Crystal record: Na2LiSb3S6 (P2/m)

Na2LiSb3S6 was derived from Na2LiBi3S6 (P2/m; itself made from NaBiS2 by substitution) by replacing Bi by Sb.

We optimised the atoms and lattice with plane-wave PBE in VASP, keeping the symmetry. For comparison we relaxed it with the machine-learned potential PET-MAD-S 1.6.

Computing times, on virtual CPUs of a shared server
Method | k-points | One run
PBE (VASP) | 4×7×3 | 3.4 min on 1 CPU
r2SCAN+rVV10 (VASP) | 4×7×3 | 6.5 min on 2 CPUs
PET-MAD-S 1.6 | n/a | under 1 s on 1 CPU
One run is the wall time to compute the 12-atom cell from scratch, at fixed geometry with those k-points, plus any analysis of its bands, orbitals and charges, which differs between methods.

A machine-learned potential finds that this structure, once disturbed, distorts and gains at least 76 meV per atom. The formation energy's elemental references include the S8 molecule.

Property | Method and value
Formation energy (eV/atom) | PBE gives −0.589, PET-MAD-S 1.6 gives −0.708
Volume per atom (Å³) | PBE gives 21.21, PET-MAD-S 1.6 gives 20.85
Bulk modulus (GPa) | PET-MAD-S 1.6 gives 61

It has no band gap in PBE.

At 0 K, PET-MAD-S 1.6 finds it unstable, with imaginary vibration at the zone centre (down to 238i cm⁻¹).

The crystal is monoclinic (P2/m). Its primitive cell in extended XYZ format, in Å:
12
Lattice="6.702 0 -0.0427 0 3.9477 0 -0.4025 0 9.6218" pbc="T T T"
Li 0 0 0
Na 4.329 0 3.117
Na 1.971 0 6.462
S 2.077 0 1.522
S 5.587 1.974 1.465
S -0.201 0 4.811
S 3.15 1.974 4.79
S 4.223 0 8.057
S 0.713 1.974 8.114
Sb 0.979 1.974 3.191
Sb 5.32 1.974 6.388
Sb 3.351 1.974 -0.021

Na has 6 S at 2.73 to 2.86 Å; Li has 6 S at 2.57 to 2.72 Å; Sb has 6 S at 2.68 to 2.81 Å.